Relaxed structures: Cd7ZnS8

One point defect at a time was put into Cd7ZnS8: Cd vacancy (site 3 of 4); Cd vacancy (site 4 of 4). The perfect cell has 32 atoms. Its lattice was held, and the atoms relaxed.

A neutral Cd vacancy (site 3 of 4) in Cd7ZnS8 (Imm2), 32-atom cell, relaxed in r2SCAN:
{"group": "Pmm2", "cell": {"a": 7.722, "b": 10.754, "c": 7.74}, "sites": [["Cd", "1a", 0, 0, 0.3715], ["Cd", "1a", 0, 0, 0.862], ["Cd", "1b", 0, 0.5, 0.8779], ["Cd", "1d", 0.5, 0.5, 0.3676], ["Cd", "1d", 0.5, 0.5, 0.8735], ["Cd", "4i", 0.2484, 0.2518, 0.1262], ["Cd", "4i", 0.2571, 0.2442, 0.6213], ["S", "2e", 0.2295, 0, 0.6106], ["S", "2e", 0.2306, 0, 0.1165], ["S", "2f", 0.2537, 0.5, 0.6278], ["S", "2f", 0.2591, 0.5, 0.105], ["S", "2g", 0, 0.255, 0.8686], ["S", "2g", 0, 0.2836, 0.3718], ["S", "2h", 0.5, 0.2145, 0.8759], ["S", "2h", 0.5, 0.2607, 0.3711], ["Zn", "1b", 0, 0.5, 0.4243], ["Zn", "1c", 0.5, 0, 0.9571]]}

A neutral Cd vacancy (site 3 of 4) in Cd7ZnS8 (Imm2), 32-atom cell, relaxed in PBEsol:
{"group": "Pmm2", "cell": {"a": 7.63, "b": 10.676, "c": 7.631}, "sites": [["Cd", "1a", 0, 0, 0.3741], ["Cd", "1a", 0, 0, 0.8623], ["Cd", "1b", 0, 0.5, 0.8755], ["Cd", "1d", 0.5, 0.5, 0.3687], ["Cd", "1d", 0.5, 0.5, 0.8746], ["Cd", "4i", 0.2485, 0.2511, 0.1257], ["Cd", "4i", 0.2565, 0.2446, 0.6213], ["S", "2e", 0.2302, 0, 0.117], ["S", "2e", 0.2325, 0, 0.6133], ["S", "2f", 0.2533, 0.5, 0.6283], ["S", "2f", 0.2565, 0.5, 0.1081], ["S", "2g", 0, 0.2551, 0.8684], ["S", "2g", 0, 0.2826, 0.3722], ["S", "2h", 0.5, 0.2154, 0.8766], ["S", "2h", 0.5, 0.2612, 0.3713], ["Zn", "1b", 0, 0.5, 0.4133], ["Zn", "1c", 0.5, 0, 0.9515]]}

A neutral Cd vacancy (site 4 of 4) in Cd7ZnS8 (Imm2), 32-atom cell, relaxed in r2SCAN:
{"group": "Pmm2", "cell": {"a": 7.722, "b": 10.754, "c": 7.74}, "sites": [["Cd", "1a", 0, 0, 0.3694], ["Cd", "1b", 0, 0.5, 0.8829], ["Cd", "1c", 0.5, 0, 0.375], ["Cd", "1d", 0.5, 0.5, 0.3692], ["Cd", "1d", 0.5, 0.5, 0.873], ["Cd", "4i", 0.2464, 0.2505, 0.123], ["Cd", "4i", 0.2476, 0.2444, 0.6282], ["S", "2e", 0.2449, 0, 0.5972], ["S", "2e", 0.2548, 0, 0.1341], ["S", "2f", 0.2578, 0.5, 0.6234], ["S", "2f", 0.2646, 0.5, 0.1107], ["S", "2g", 0, 0.261, 0.8739], ["S", "2g", 0, 0.2833, 0.3734], ["S", "2h", 0.5, 0.2168, 0.8707], ["S", "2h", 0.5, 0.2553, 0.3719], ["Zn", "1b", 0, 0.5, 0.4262], ["Zn", "1c", 0.5, 0, 0.9188]]}

A neutral Cd vacancy (site 4 of 4) in Cd7ZnS8 (Imm2), 32-atom cell, relaxed in PBEsol:
{"group": "Pmm2", "cell": {"a": 7.63, "b": 10.676, "c": 7.631}, "sites": [["Cd", "1a", 0, 0, 0.372], ["Cd", "1b", 0, 0.5, 0.8803], ["Cd", "1c", 0.5, 0, 0.3749], ["Cd", "1d", 0.5, 0.5, 0.3708], ["Cd", "1d", 0.5, 0.5, 0.8748], ["Cd", "4i", 0.247, 0.2495, 0.1227], ["Cd", "4i", 0.2477, 0.2453, 0.6273], ["S", "2e", 0.248, 0, 0.6024], ["S", "2e", 0.2548, 0, 0.1349], ["S", "2f", 0.2576, 0.5, 0.6241], ["S", "2f", 0.262, 0.5, 0.115], ["S", "2g", 0, 0.2615, 0.8738], ["S", "2g", 0, 0.2821, 0.3735], ["S", "2h", 0.5, 0.2185, 0.8719], ["S", "2h", 0.5, 0.2553, 0.3729], ["Zn", "1b", 0, 0.5, 0.414], ["Zn", "1c", 0.5, 0, 0.9061]]}
